Relaxed structures: BaPd2S4

In BaPd2S4, every S atom was replaced by O or Te. Each began in the structure of BaPd2S4, and the atoms and the lattice relaxed within its symmetry.

BaPd2S4 (P21/m), relaxed in HSE06 (VASP):
{"group": "P2_1/m", "cell": {"a": 6.703, "b": 6.821, "c": 7.278, "beta": 109.32}, "sites": [["Ba", "2e", 0.2898, 0.25, 0.4987], ["Pd", "2a", 0, 0, 0], ["Pd", "2e", 0.4836, 0.75, 0.9914], ["S", "2e", 0.0265, 0.25, 0.7909], ["S", "2e", 0.2001, 0.75, 0.4819], ["S", "4f", 0.3665, 0.0068, 0.1432]]}

BaPd2O4 (P21/m), relaxed in PBEsol (VASP):
{"group": "P2_1/m", "cell": {"a": 5.661, "b": 5.868, "c": 6.347, "beta": 110.65}, "sites": [["Ba", "2e", 0.2803, 0.25, 0.4943], ["O", "2e", 0.0099, 0.25, 0.777], ["O", "2e", 0.1852, 0.75, 0.448], ["O", "4f", 0.3783, 0.004, 0.1525], ["Pd", "2a", 0, 0, 0], ["Pd", "2e", 0.4747, 0.75, 0.9819]]}

BaPd2O4 (P21/m), relaxed in r2SCAN (VASP):
{"group": "P2_1/m", "cell": {"a": 5.717, "b": 5.908, "c": 6.406, "beta": 110.73}, "sites": [["Ba", "2e", 0.2818, 0.25, 0.4953], ["O", "2e", 0.0115, 0.25, 0.7788], ["O", "2e", 0.1822, 0.75, 0.4468], ["O", "4f", 0.3771, 0.0037, 0.1513], ["Pd", "2a", 0, 0, 0], ["Pd", "2e", 0.4755, 0.75, 0.9816]]}

BaPd2Te4 (P21/m), relaxed in PBEsol (VASP):
{"group": "P2_1/m", "cell": {"a": 7.273, "b": 7.657, "c": 7.961, "beta": 108.84}, "sites": [["Ba", "2e", 0.2869, 0.25, 0.4903], ["Pd", "2a", 0, 0, 0], ["Pd", "2e", 0.4854, 0.75, 0.9902], ["Te", "2e", 0.0631, 0.25, 0.8071], ["Te", "2e", 0.2236, 0.75, 0.5348], ["Te", "4f", 0.3725, 0.001, 0.1558]]}

BaPd2Te4 (P21/m), relaxed in r2SCAN (VASP):
{"group": "P2_1/m", "cell": {"a": 7.373, "b": 7.711, "c": 8.206, "beta": 107.43}, "sites": [["Ba", "2e", 0.2984, 0.25, 0.5008], ["Pd", "2a", 0, 0, 0], ["Pd", "2e", 0.4884, 0.75, 0.9977], ["Te", "2e", 0.0578, 0.25, 0.8069], ["Te", "2e", 0.2129, 0.75, 0.5208], ["Te", "4f", 0.3673, 0.0062, 0.1498]]}
